Relaxed structures: Pt2Sn3

The amount of Ru in Pt2Sn3 was varied, by putting it in place of one Sn atom (10-fold site) in cells of 30 and 10 atoms. In each cell the atoms and the lattice relaxed.

Pt2Sn3 (P63/mmc), relaxed in revTPSS (VASP):
{"group": "P6_3/mmc", "cell": {"a": 4.36, "c": 13.001}, "sites": [["Pt", "4f", "1/3", "2/3", 0.1437], ["Sn", "2b", 0, 0, 0.25], ["Sn", "4f", "1/3", "2/3", 0.5714]]}

Pt2Sn3 (P63/mmc), relaxed in TM (VASP):
{"group": "P6_3/mmc", "cell": {"a": 4.343, "c": 12.985}, "sites": [["Pt", "4f", "1/3", "2/3", 0.1436], ["Sn", "2b", 0, 0, 0.25], ["Sn", "4f", "1/3", "2/3", 0.5706]]}

Pt2Sn3 (P63/mmc), relaxed in WC (SIESTA):
{"group": "P6_3/mmc", "cell": {"a": 4.39, "c": 13.091}, "sites": [["Pt", "4f", "1/3", "2/3", 0.1444], ["Sn", "2b", 0, 0, 0.25], ["Sn", "4f", "1/3", "2/3", 0.5713]]}

Ru substituting for Sn (10-fold site) in Pt2Sn3 (P63/mmc), 5.56% Ru, relaxed in r2SCAN (our DFT code):
{"group": "P31m", "cell": {"a": 7.501, "c": 13.116}, "sites": [["Pt", "1a", 0, 0, 0.1391], ["Pt", "1a", 0, 0, 0.3468], ["Pt", "2b", "1/3", "2/3", 0.1467], ["Pt", "2b", "1/3", "2/3", 0.3633], ["Pt", "3c", 0, 0.3218, 0.6432], ["Pt", "3c", 0, 0.34, 0.8563], ["Ru", "1a", 0, 0, 0.5585], ["Sn", "1a", 0, 0, 0.9253], ["Sn", "2b", "1/3", "2/3", 0.5738], ["Sn", "2b", "1/3", "2/3", 0.9297], ["Sn", "3c", 0, 0.3161, 0.4366], ["Sn", "3c", 0, 0.3337, 0.0705], ["Sn", "3c", 0, 0.661, 0.2526], ["Sn", "3c", 0, 0.6672, 0.742]]}

Ru substituting for Sn (10-fold site) in Pt2Sn3 (P63/mmc), 5.56% Ru, relaxed in PBEsol (our DFT code):
{"group": "P31m", "cell": {"a": 7.474, "c": 13.05}, "sites": [["Pt", "1a", 0, 0, 0.1395], ["Pt", "1a", 0, 0, 0.3465], ["Pt", "2b", "1/3", "2/3", 0.1474], ["Pt", "2b", "1/3", "2/3", 0.3627], ["Pt", "3c", 0, 0.3203, 0.6437], ["Pt", "3c", 0, 0.3397, 0.8555], ["Ru", "1a", 0, 0, 0.5579], ["Sn", "1a", 0, 0, 0.925], ["Sn", "2b", "1/3", "2/3", 0.5742], ["Sn", "2b", "1/3", "2/3", 0.9296], ["Sn", "3c", 0, 0.3164, 0.4364], ["Sn", "3c", 0, 0.3339, 0.0705], ["Sn", "3c", 0, 0.6611, 0.2527], ["Sn", "3c", 0, 0.6672, 0.7424]]}

Ru substituting for Sn (10-fold site) in Pt2Sn3 (P63/mmc), 5.56% Ru, relaxed in HSE06 (our DFT code):
{"group": "P31m", "cell": {"a": 7.479, "c": 13.082}, "sites": [["Pt", "1a", 0, 0, 0.1403], ["Pt", "1a", 0, 0, 0.3485], ["Pt", "2b", "1/3", "2/3", 0.1465], ["Pt", "2b", "1/3", "2/3", 0.3629], ["Pt", "3c", 0, 0.3217, 0.6427], ["Pt", "3c", 0, 0.3404, 0.8561], ["Ru", "1a", 0, 0, 0.5604], ["Sn", "1a", 0, 0, 0.9254], ["Sn", "2b", "1/3", "2/3", 0.5735], ["Sn", "2b", "1/3", "2/3", 0.9299], ["Sn", "3c", 0, 0.3163, 0.4367], ["Sn", "3c", 0, 0.3333, 0.0703], ["Sn", "3c", 0, 0.6615, 0.2524], ["Sn", "3c", 0, 0.6657, 0.7417]]}

Ru substituting for Sn (10-fold site) in Pt2Sn3 (P63/mmc), 5.56% Ru, relaxed in WC (SIESTA):
{"group": "P31m", "cell": {"a": 7.544, "c": 13.097}, "sites": [["Pt", "1a", 0, 0, 0.1416], ["Pt", "1a", 0, 0, 0.3484], ["Pt", "2b", "1/3", "2/3", 0.1478], ["Pt", "2b", "1/3", "2/3", 0.3615], ["Pt", "3c", 0, 0.318, 0.6438], ["Pt", "3c", 0, 0.339, 0.8543], ["Ru", "1a", 0, 0, 0.5609], ["Sn", "1a", 0, 0, 0.9246], ["Sn", "2b", "1/3", "2/3", 0.5742], ["Sn", "2b", "1/3", "2/3", 0.9293], ["Sn", "3c", 0, 0.3178, 0.4359], ["Sn", "3c", 0, 0.3333, 0.0705], ["Sn", "3c", 0, 0.6615, 0.2529], ["Sn", "3c", 0, 0.6664, 0.7422]]}

Ru substituting for Sn (10-fold site) in Pt2Sn3 (P63/mmc), 16.7% Ru, relaxed in r2SCAN (our DFT code):
10
Lattice="4.2538 0 0 -2.1269 3.6839 0 0 0 13.2087" pbc="T T T"
Sn 2.127 1.228 0.927
Pt 0 2.456 1.931
Sn 0 0 3.369
Pt 0 2.456 4.737
Sn 2.127 1.228 5.919
Ru 0 2.456 7.426
Pt 2.127 1.228 8.549
Sn 0 0 9.627
Pt 2.127 1.228 11.303
Sn 0 2.456 12.256

Ru substituting for Sn (10-fold site) in Pt2Sn3 (P63/mmc), 16.7% Ru, relaxed in PBEsol (our DFT code):
10
Lattice="4.236 0 0 -2.118 3.6685 0 0 0 13.1366" pbc="T T T"
Sn 2.118 1.223 0.918
Pt 0 2.446 1.932
Sn 0 0 3.353
Pt 0 2.446 4.711
Sn 2.118 1.223 5.885
Ru 0 2.446 7.391
Pt 2.118 1.223 8.501
Sn 0 0 9.577
Pt 2.118 1.223 11.227
Sn 0 2.446 12.188

Ru substituting for Sn (10-fold site) in Pt2Sn3 (P63/mmc), 16.7% Ru, relaxed in revTPSS (VASP):
10
Lattice="4.2406 0 0 -2.1203 3.6724 0 0 0 13.1482" pbc="T T T"
Sn 2.12 1.224 0.913
Pt 0 2.448 1.936
Sn 0 0 3.354
Pt 0 2.448 4.71
Sn 2.12 1.224 5.885
Ru 0 2.448 7.404
Pt 2.12 1.224 8.512
Sn 0 0 9.596
Pt 2.12 1.224 11.226
Sn 0 2.448 12.206

Ru substituting for Sn (10-fold site) in Pt2Sn3 (P63/mmc), 16.7% Ru, relaxed in HSE06 (our DFT code):
10
Lattice="4.2436 0 0 -2.1218 3.6751 0 0 0 13.1566" pbc="T T T"
Sn 2.122 1.225 0.924
Pt 0 2.45 1.927
Sn 0 0 3.355
Pt 0 2.45 4.732
Sn 2.122 1.225 5.885
Ru 0 2.45 7.411
Pt 2.122 1.225 8.501
Sn 0 0 9.588
Pt 2.122 1.225 11.255
Sn 0 2.45 12.205

Ru substituting for Sn (10-fold site) in Pt2Sn3 (P63/mmc), 16.7% Ru, relaxed in WC (SIESTA):
10
Lattice="4.2817 0 0 -2.1409 3.7081 0 0 0 13.133" pbc="T T T"
Sn 2.141 1.236 0.921
Pt 0 2.472 1.949
Sn 0 0 3.356
Pt 0 2.472 4.734
Sn 2.141 1.236 5.856
Ru 0 2.472 7.427
Pt 2.141 1.236 8.48
Sn 0 0 9.56
Pt 2.141 1.236 11.208
Sn 0 2.472 12.173
